Relaxed structures: SnSi4C5

In SnSi4C5, one Si atom in 12 (site 2 of 4) was replaced by B, P or Ga. All runs used one cell of 30 atoms, in which the atoms and the lattice relaxed.

B substituting for Si (site 2 of 4) in SnSi4C5 (R3m), 1 in 12, spin-polarized, relaxed in PBE (VASP):
30
Lattice="4.7445 2.7392 0 -0.0003 5.4789 0 1.5815 0.9131 13.0864" pbc="T T T"
Sn 3.168 1.829 0.678
Sn 1.581 4.56 0.673
Sn 4.739 4.568 0.673
C 3.164 1.827 2.875
C 1.581 4.565 2.865
C 4.744 4.566 2.865
Si 1.578 2.741 3.487
Si 4.748 2.741 3.486
Si 3.163 5.475 3.487
C 1.573 2.744 5.364
C 4.753 2.744 5.363
C 3.162 5.469 5.364
Si 1.601 0.924 6.013
Si 3.163 3.63 6.013
Si 4.725 6.403 6.013
C 1.678 0.969 7.891
C 3.163 3.54 7.891
C 4.647 6.448 7.891
Si 1.582 4.566 8.446
Si 4.745 4.566 8.446
B 3.164 1.827 8.477
C 3.163 1.826 10.211
C 1.582 4.566 10.347
C 4.745 4.566 10.347
Si 1.603 0.925 10.884
Si 3.163 3.627 10.884
Si 4.723 6.405 10.884
C 1.59 0.918 12.765
C 3.164 3.641 12.765
C 4.735 6.399 12.765

P substituting for Si (site 2 of 4) in SnSi4C5 (R3m), 1 in 12, spin-polarized, relaxed in PBE (VASP):
30
Lattice="4.7923 2.7668 -0.0009 0.005 5.525 -0.0004 1.5956 0.9212 13.0674" pbc="T T T"
Sn 3.2 1.848 0.661
Sn 1.602 4.602 0.657
Sn 4.791 4.612 0.657
C 3.197 1.846 2.868
C 1.602 4.605 2.861
C 4.794 4.61 2.861
Si 1.598 2.765 3.455
Si 4.795 2.769 3.455
Si 3.198 5.526 3.455
C 1.596 2.766 5.353
C 4.797 2.769 5.352
C 3.198 5.524 5.352
Si 1.605 0.926 5.934
Si 3.195 3.677 5.933
Si 4.787 6.454 5.933
C 4.743 6.48 7.85
C 1.649 0.952 7.851
C 3.196 3.625 7.85
P 3.194 1.844 8.437
Si 1.596 4.605 8.451
Si 4.791 4.604 8.45
C 3.191 1.842 10.273
C 1.597 4.603 10.336
C 4.79 4.606 10.336
Si 1.581 0.913 10.943
Si 3.194 3.699 10.942
Si 4.805 6.442 10.942
C 1.603 0.925 12.782
C 3.195 3.676 12.782
C 4.786 6.454 12.781

Ga substituting for Si (site 2 of 4) in SnSi4C5 (R3m), 1 in 12, spin-polarized, relaxed in PBE (VASP):
30
Lattice="4.7987 2.7705 -0.0001 -0.0002 5.5414 0 1.5994 0.9234 13.2336" pbc="T T T"
Sn 3.193 1.843 0.691
Sn 1.599 4.625 0.699
Sn 4.805 4.614 0.699
C 3.198 1.846 2.887
C 1.599 4.619 2.901
C 4.8 4.617 2.901
Si 1.604 2.768 3.505
Si 4.794 2.768 3.505
Si 3.199 5.547 3.505
C 1.608 2.766 5.386
C 4.79 2.765 5.386
C 3.199 5.551 5.386
Si 1.587 0.916 6.027
Si 3.199 3.709 6.027
Si 4.812 6.457 6.027
C 1.502 0.867 7.894
C 3.199 3.806 7.894
C 4.896 6.408 7.894
Ga 3.199 1.847 8.539
Si 1.599 4.618 8.532
Si 4.799 4.618 8.532
C 1.599 4.618 10.469
C 4.799 4.617 10.469
C 3.2 1.847 10.579
Si 1.607 0.928 11.074
Si 3.198 3.687 11.074
Si 4.792 6.468 11.074
C 1.589 0.918 12.958
C 3.197 3.708 12.958
C 4.81 6.456 12.958
